Crystal record: Cu4ZnCdGe2Se8 (Amm2)

Cu4ZnCdGe2Se8 was derived from Cu2ZnGeSe4 (I-42m) by replacing 50% of the Zn by Cd in an ordered pattern.

Method
We optimised the atoms and lattice with plane-wave r2SCAN in VASP, keeping the symmetry. We then ran the hybrid HSE06 (VASP) on the result. For comparison we relaxed it with PBEsol (Quantum ESPRESSO).

Computing times, on virtual CPUs of a shared Intel Xeon server
Method | k-points | One run
r2SCAN (VASP) | 4×4×3 | not given
r2SCAN (GPAW) | 4×4×3 | 17 min on 8 CPUs
PBEsol (Quantum ESPRESSO) | 4×4×3 | not given
MS2 (GPAW) | 4×4×3 | 31 min on 6 CPUs
Hartree-Fock (VASP) | 2×2×2 | not given
HSE06 (VASP) | 2×2×2 | not given
One run is the wall time to compute the 16-atom cell from scratch, at fixed geometry with those k-points, plus any analysis of its bands, orbitals and charges, which differs between methods.

Structure
The crystal is orthorhombic, Amm2 (No. 38), with a = 8.034 Å, b = 8.024 Å, c = 11.148 Å. Its sites are Cu 8f (0.255, 0.245, 0.2499); Cd 2a (0, 0, 0.9993); Zn 2b (1/2, 0, 0.5004); Ge 2a (0, 0, 0.5031), 2b (1/2, 0, 0.9970); Se 4c (0.244, 0, 0.3727), 4c (0.269, 0, 0.8630), 4d (0, 0.267, 0.1382), 4e (1/2, 0.242, 0.1264). Zn has 4 Se at 2.50 Å; Cd has 4 Se at 2.64 Å; Cu has 4 Se at 2.40 to 2.41 Å.

Properties
Property | Method and value
Band gap (eV) | r2SCAN gives 0.08, HSE06 gives 0.84, PBEsol gives 0.00
Formation energy (eV/atom) | r2SCAN gives −0.424, PBEsol gives −0.317
Volume per atom (Å³) | r2SCAN gives 22.46, PBEsol gives 22.00

The r2SCAN gap is so narrow that the bands may be crossed or inverted. Hartree-Fock typically makes a semiconductor's gap 5.9 eV too wide. Hartree-Fock in the program VASP disagrees on the band gap, giving 7.39 eV.

Stability
At 0 K, the machine-learned potential PET-OMat-S finds no imaginary vibration in a supercell of 64 atoms. Its r2SCAN energy of mixing from Cu2ZnGeSe4 and Cu2CdGeSe4 in the Fmm2 structure is +4 meV/atom.